Computed properties of BaYAu2O5 (P4/mmm)

This crystal was derived from BaYCu2O5 (P4/mmm) by replacing Cu by Au.

How was it computed?
The geometry is from PBE (VASP, 520 eV cutoff) under symmetry constraints. Values from the machine-learned potential MACE-MPA-0 follow a separate relaxation.

Computing times, on virtual CPUs of a shared server
Method | k-points | One run
PBE (VASP) | 8×8×4 | 3.5 min on 1 CPU
MACE-MPA-0 | n/a | under 1 s on 1 CPU
One run is the wall time to compute the 9-atom cell from scratch, at fixed geometry with those k-points, plus any analysis of its bands, orbitals and charges, which differs between methods.

A machine-learned potential finds that this structure, once disturbed, distorts and gains at least 118 meV per atom. The density of states is a broadened average over interpolated bands, and can be 20% or more from the value at the Fermi level itself.

Where are the atoms?
The crystal is tetragonal (P4/mmm). Its primitive cell in extended XYZ format, in Å:
9
Lattice="-4.0452 0 0 0 -4.0452 0 0 0 8.7626" pbc="T T T"
O -2.023 0 1.376
O 0 -2.023 1.376
O -2.023 0 7.386
O 0 -2.023 7.386
O 0 0 4.381
Au 0 0 1.868
Au 0 0 6.895
Y -2.023 -2.023 0
Ba -2.023 -2.023 4.381

What does the calculation predict?
Property | Method and value
Formation energy (eV/atom) | PBE gives −1.463, MACE-MPA-0 gives −1.614
Volume per atom (Å³) | PBE gives 15.93, MACE-MPA-0 gives 15.44
Bulk modulus (GPa) | MACE-MPA-0 gives 93
Density of states at E_F (states/eV per atom) | PBE gives 0.37

It has no band gap in PBE, and the states at the Fermi level are mainly Au d and O p. r2SCAN in the program GPAW has no result, as it relaxes the crystal to another structure. r2SCAN in the program VASP has no result, as it relaxes the crystal to another structure.

What is known of its stability?
At 0 K, MACE-MPA-0 finds it unstable, with imaginary vibration in a supercell of 36 atoms (down to 121i cm⁻¹).